Orthorhombic CdZnGe4O10 from first principles

This crystal was derived from CdZnSn4O10 (Amm2; itself made from ZnSn2O5 by substitution) by replacing Sn by Ge.

We optimised the atoms and lattice with plane-wave r2SCAN in VASP, keeping the symmetry. For comparison we relaxed it with PBEsol (VASP) and the machine-learned potential MACE-MPA-0.

Computing times, on virtual CPUs of a shared AMD EPYC server
Method | k-points | One run
r2SCAN (VASP) | 3×8×8 | 4.6 min on 16 CPUs
PBEsol (VASP) | 3×8×8 | 3.6 min on 4 CPUs
MACE-MPA-0 | n/a | under 1 s on 1 CPU
One run is the wall time to compute the 16-atom cell from scratch, at fixed geometry with those k-points, plus any analysis of its bands, orbitals and charges, which differs between methods.

Property | r2SCAN | PBEsol | MACE-MPA-0
Band gap (eV) | 2.04 | 1.29 | n/a
Formation energy (eV/atom) | −1.653 | −1.563 | −1.613
Volume per atom (Å³) | 11.31 | 11.30 | 11.81
Bulk modulus (GPa) | n/a | n/a | 136
Harmonic-mean electron mass (m_e) | 0.243 | 0.210 | n/a

In r2SCAN the gap is indirect; the valence edge is mainly O p; the conduction edge is mainly Ge s and O s.

At 0 K, MACE-MPA-0 finds it unstable, with imaginary vibration in a supercell of 64 atoms (down to 35i cm⁻¹).

data_CdZnGe4O10
_symmetry_space_group_name_H-M 'Amm2'
_symmetry_Int_Tables_number 38
_cell_length_a 10.247
_cell_length_b 3.356
_cell_length_c 10.526
_cell_angle_alpha 90
_cell_angle_beta 90
_cell_angle_gamma 90
loop_
_atom_site_label
_atom_site_fract_x
_atom_site_fract_y
_atom_site_fract_z
O1 0.5 0 0.8336
O2 0 0 0.1899
O3 0.3028 0 0.3193
O4 0.1867 0 0.677
O5 0.1381 0 0.942
O6 0.3452 0 0.053
Zn1 0 0 0.8082
Cd1 0.5 0 0.1905
Ge1 0.1704 0 0.1114
Ge2 0.3179 0 0.8862

Zn has 6 O at 2.00 to 2.36 Å; Cd has 6 O at 2.15 to 2.43 Å; Ge has 5 O at 1.78 to 1.95 Å.